Relaxed structures: Nb2W3C2N3

In Nb2W3C2N3, every Nb atom was replaced by V or Ta. Each began in the structure of Nb2W3C2N3, and the atoms and the lattice relaxed within its symmetry.

Nb2W3C2N3 (Pm), relaxed in TPSS (VASP):
{"group": "Pm", "cell": {"a": 5.081, "b": 2.858, "c": 7.755, "beta": 109.06}, "sites": [["C", "1a", 0.1292, 0, 0.6061], ["C", "1a", 0.3433, 0, 0.0014], ["N", "1a", 0.5422, 0, 0.4003], ["N", "1a", 0.7264, 0, 0.7936], ["N", "1a", 0.925, 0, 0.2], ["Nb", "1b", 0.2004, 0.5, 0.4013], ["Nb", "1b", 0.9988, 0.5, 0.9979], ["W", "1b", 0.3983, 0.5, 0.8001], ["W", "1b", 0.6025, 0.5, 0.1994], ["W", "1b", 0.8005, 0.5, 0.5999]]}

Nb2W3C2N3 (Pm), relaxed in AM05 (SIESTA):
{"group": "Pm", "cell": {"a": 5.043, "b": 2.831, "c": 7.702, "beta": 109.08}, "sites": [["C", "1a", 0.1298, 0, 0.6043], ["C", "1a", 0.3409, 0, 0.0012], ["N", "1a", 0.5393, 0, 0.4004], ["N", "1a", 0.7292, 0, 0.7957], ["N", "1a", 0.9277, 0, 0.2001], ["Nb", "1b", 0.2001, 0.5, 0.4005], ["Nb", "1b", 0.9987, 0.5, 0.9985], ["W", "1b", 0.3984, 0.5, 0.7999], ["W", "1b", 0.6021, 0.5, 0.1994], ["W", "1b", 0.8005, 0.5, 0.6]]}

V2W3C2N3 (Pm), relaxed in AM05 (SIESTA):
{"group": "Pm", "cell": {"a": 4.892, "b": 2.755, "c": 7.483, "beta": 109.05}, "sites": [["C", "1a", 0.326, 0, 0.9984], ["C", "1a", 0.5385, 0, 0.4059], ["N", "1a", 0.1265, 0, 0.6009], ["N", "1a", 0.7392, 0, 0.8004], ["N", "1a", 0.9358, 0, 0.1945], ["V", "1b", 0.8007, 0.5, 0.604], ["V", "1b", 0.9979, 0.5, 0.996], ["W", "1b", 0.2, 0.5, 0.3997], ["W", "1b", 0.4025, 0.5, 0.7998], ["W", "1b", 0.5998, 0.5, 0.2004]]}

Ta2W3C2N3 (Pm), relaxed in TPSS (VASP):
{"group": "Pm", "cell": {"a": 5.06, "b": 2.857, "c": 7.731, "beta": 109.05}, "sites": [["C", "1a", 0.1302, 0, 0.6026], ["C", "1a", 0.3381, 0, 0.0007], ["N", "1a", 0.5365, 0, 0.4008], ["N", "1a", 0.7315, 0, 0.7977], ["N", "1a", 0.9309, 0, 0.1998], ["Ta", "1b", 0.2004, 0.5, 0.4013], ["Ta", "1b", 0.9997, 0.5, 0.998], ["W", "1b", 0.3982, 0.5, 0.7999], ["W", "1b", 0.6003, 0.5, 0.1991], ["W", "1b", 0.8008, 0.5, 0.6001]]}

Ta2W3C2N3 (Pm), relaxed in AM05 (SIESTA):
{"group": "Pm", "cell": {"a": 5.035, "b": 2.834, "c": 7.695, "beta": 109.07}, "sites": [["C", "1a", 0.1304, 0, 0.6023], ["C", "1a", 0.3377, 0, 0.0006], ["N", "1a", 0.5357, 0, 0.4007], ["N", "1a", 0.7323, 0, 0.7982], ["N", "1a", 0.9315, 0, 0.1999], ["Ta", "1b", 0.2002, 0.5, 0.4011], ["Ta", "1b", 0.9995, 0.5, 0.9983], ["W", "1b", 0.3984, 0.5, 0.7998], ["W", "1b", 0.6003, 0.5, 0.1991], ["W", "1b", 0.8007, 0.5, 0.6001]]}

V2W3C2N3 (Pm), held on the lattice of Nb2W3C2N3, relaxed in LDA (Quantum ESPRESSO):
{"group": "Pm", "cell": {"a": 5.016, "b": 2.815, "c": 7.659, "beta": 109.05}, "sites": [["C", "1a", 0.1313, 0, 0.5963], ["C", "1a", 0.3307, 0, 0.002], ["N", "1a", 0.5291, 0, 0.3989], ["N", "1a", 0.7379, 0, 0.8028], ["N", "1a", 0.9361, 0, 0.1997], ["V", "1b", 0.0018, 0.5, 0.0038], ["V", "1b", 0.1964, 0.5, 0.3965], ["W", "1b", 0.3991, 0.5, 0.7996], ["W", "1b", 0.6038, 0.5, 0.2002], ["W", "1b", 0.8004, 0.5, 0.6003]]}

V2W3C2N3 (Pm), held on the lattice of Nb2W3C2N3, relaxed in AM05 (SIESTA):
{"group": "Pm", "cell": {"a": 5.043, "b": 2.83, "c": 7.701, "beta": 109.08}, "sites": [["C", "1a", 0.1312, 0, 0.5969], ["C", "1a", 0.3316, 0, 0.0018], ["N", "1a", 0.5294, 0, 0.3989], ["N", "1a", 0.7377, 0, 0.8025], ["N", "1a", 0.9357, 0, 0.1998], ["V", "1b", 0.0023, 0.5, 0.0036], ["V", "1b", 0.1961, 0.5, 0.3971], ["W", "1b", 0.3985, 0.5, 0.7995], ["W", "1b", 0.6032, 0.5, 0.1997], ["W", "1b", 0.8009, 0.5, 0.6002]]}
